Relaxed structures: MnFe2Ni9

Biaxial strain was applied to MnFe2Ni9 in the (110) plane. Positive strain is tensile. The atoms and the rest of the lattice relaxed, so that the only stress is the imposed one.

MnFe2Ni9 (P4/mmm), spin-polarized, relaxed in PBEsol (Quantum ESPRESSO):
{"group": "P4/mmm", "cell": {"a": 3.496, "c": 10.481}, "sites": [["Fe", "2g", 0, 0, 0.3334], ["Mn", "1a", 0, 0, 0], ["Ni", "1c", 0.5, 0.5, 0], ["Ni", "2e", 0, 0.5, 0.5], ["Ni", "2h", 0.5, 0.5, 0.3347], ["Ni", "4i", 0, 0.5, 0.1697]]}

MnFe2Ni9 (P4/mmm), -1.5% biaxial strain in the (110) plane, spin-polarized, relaxed in PBEsol (Quantum ESPRESSO):
{"group": "Cmmm", "cell": {"a": 4.869, "b": 5.0, "c": 10.322}, "sites": [["Fe", "4k", 0, 0, 0.3334], ["Mn", "2a", 0, 0, 0], ["Ni", "2b", 0, 0.5, 0], ["Ni", "4f", 0.25, 0.25, 0.5], ["Ni", "4l", 0, 0.5, 0.3345], ["Ni", "8m", 0.25, 0.25, 0.1695]]}

MnFe2Ni9 (P4/mmm), +1.5% biaxial strain in the (110) plane, spin-polarized, relaxed in PBEsol (Quantum ESPRESSO):
{"group": "Cmmm", "cell": {"a": 4.9, "b": 5.018, "c": 10.636}, "sites": [["Fe", "4k", 0, 0, 0.3333], ["Mn", "2a", 0, 0, 0], ["Ni", "2b", 0, 0.5, 0], ["Ni", "4f", 0.25, 0.25, 0.5], ["Ni", "4l", 0, 0.5, 0.3346], ["Ni", "8m", 0.25, 0.25, 0.1698]]}

MnFe2Ni9 (P4/mmm), +3% biaxial strain in the (110) plane, spin-polarized, relaxed in PBEsol (Quantum ESPRESSO):
{"group": "Cmmm", "cell": {"a": 4.861, "b": 5.092, "c": 10.793}, "sites": [["Fe", "4k", 0, 0, 0.3334], ["Mn", "2a", 0, 0, 0], ["Ni", "2b", 0, 0.5, 0], ["Ni", "4f", 0.25, 0.25, 0.5], ["Ni", "4l", 0, 0.5, 0.3349], ["Ni", "8m", 0.25, 0.25, 0.1702]]}

MnFe2Ni9 (P4/mmm), +3% biaxial strain in the (110) plane, other dimensions held, spin-polarized, relaxed in PBEsol (Quantum ESPRESSO):
{"group": "Cmmm", "cell": {"a": 4.944, "b": 5.092, "c": 10.793}, "sites": [["Fe", "4k", 0, 0, 0.3333], ["Mn", "2a", 0, 0, 0], ["Ni", "2b", 0, 0.5, 0], ["Ni", "4f", 0.25, 0.25, 0.5], ["Ni", "4l", 0, 0.5, 0.3349], ["Ni", "8m", 0.25, 0.25, 0.1703]]}
